Relaxed structures: HfTiNbN3

In HfTiNbN3, every Nb atom was replaced by V or Ta. Each began in the structure of HfTiNbN3, and the atoms and the lattice relaxed within its symmetry.

HfTiVN3 (P3m1), relaxed in LDA (VASP):
{"group": "P3m1", "cell": {"a": 3.016, "c": 7.256}, "sites": [["Hf", "1b", "1/3", "2/3", 0.3381], ["N", "1a", 0, 0, 0.5169], ["N", "1b", "1/3", "2/3", 0.8287], ["N", "1c", "2/3", "1/3", 0.1555], ["Ti", "1a", 0, 0, 0.9854], ["V", "1c", "2/3", "1/3", 0.6754]]}

HfTiVN3 (P3m1), held on the lattice of HfTiNbN3, relaxed in LDA (VASP):
{"group": "P3m1", "cell": {"a": 3.072, "c": 7.501}, "sites": [["Hf", "1b", "1/3", "2/3", 0.3382], ["N", "1a", 0, 0, 0.514], ["N", "1b", "1/3", "2/3", 0.8289], ["N", "1c", "2/3", "1/3", 0.1579], ["Ti", "1a", 0, 0, 0.9853], ["V", "1c", "2/3", "1/3", 0.6758]]}
